Cubic Mn4IrPt3Sn4 from first principles

This crystal was modelled from UPtSn (F-43m) by replacing U by Mn, then replacing 25% of the Pt by Ir in an ordered pattern.

Method
We optimised the atoms and lattice with plane-wave r2SCAN in our DFT code, keeping the symmetry. For comparison we relaxed it with PBEsol (our DFT code) and the machine-learned potential PET-OMat-S.

Computing times, on virtual CPUs of a shared AMD EPYC server
Method | k-points | One run
r2SCAN (our DFT code) | 5×5×5 | 2 min on 1 CPU
PBEsol (our DFT code) | 5×5×5 | 64 s on 1 CPU
TM (VASP) | 5×5×5 | not given
PET-OMat-S | n/a | under 1 s on 1 CPU
PBEsol+DMFT (w2dynamics) | 6×6×6 | not given
One run is the wall time to compute the 12-atom cell from scratch, at fixed geometry with those k-points, plus any analysis of its bands, orbitals and charges, which differs between methods. DMFT's k-points and times are for primitive cells, which can have fewer atoms, and one run covers its bands and all the iterations of its loop.

r2SCAN tends to overstate a metal's moments. The formation energy's elemental references include antiferromagnetic fcc Mn. Bulk Mn4IrPt3Sn4 was computed with parallel spins. At its relaxed geometry under PBEsol, the lower of two antiparallel starts ends within 15 meV per magnetic atom, so the true order is left open.

Structure
The crystal is cubic (P-43m). Its primitive cell in fractional coordinates:
a, b, c = 6.194, 6.194, 6.194 Å; α, β, γ = 90°, 90°, 90°
Sn 0.497 0.503 0.497
Sn 0.497 0.997 0.003
Sn 0.003 0.503 0.003
Sn 0.003 0.997 0.497
Ir 0.25 0.75 0.25
Pt 0.25 0.25 0.75
Pt 0.75 0.75 0.75
Pt 0.75 0.25 0.25
Mn 0.0013 0.9987 0.0013
Mn 0.0013 0.5013 0.4987
Mn 0.4987 0.9987 0.4987
Mn 0.4987 0.5013 0.0013

Stability
At 0 K, PBEsol finds no imaginary vibration at the zone centre.

Properties
Formation energy (eV/atom): r2SCAN gives −0.490, PBEsol gives −0.194, PET-OMat-S gives −0.288
Spin moment per atom (μB): r2SCAN gives 1.31, PBEsol gives 1.16
Volume per atom (Å³): r2SCAN gives 19.80, PBEsol gives 18.98, PET-OMat-S gives 19.85
Bulk modulus (GPa): r2SCAN gives 116, PBEsol gives 124, PET-OMat-S gives 109

It has no band gap in r2SCAN. Dynamical mean-field theory (PBEsol+DMFT in w2dynamics; U = 6 eV and J = 0.76 eV on Mn d) describes the paramagnet at 600 K. Such results depend on U and J. The paramagnet is a bad metal, in which d electrons of Mn scatter too strongly to form quasiparticles, so it has no mass enhancement. It has unscreened d moments of up to 3.9 μB.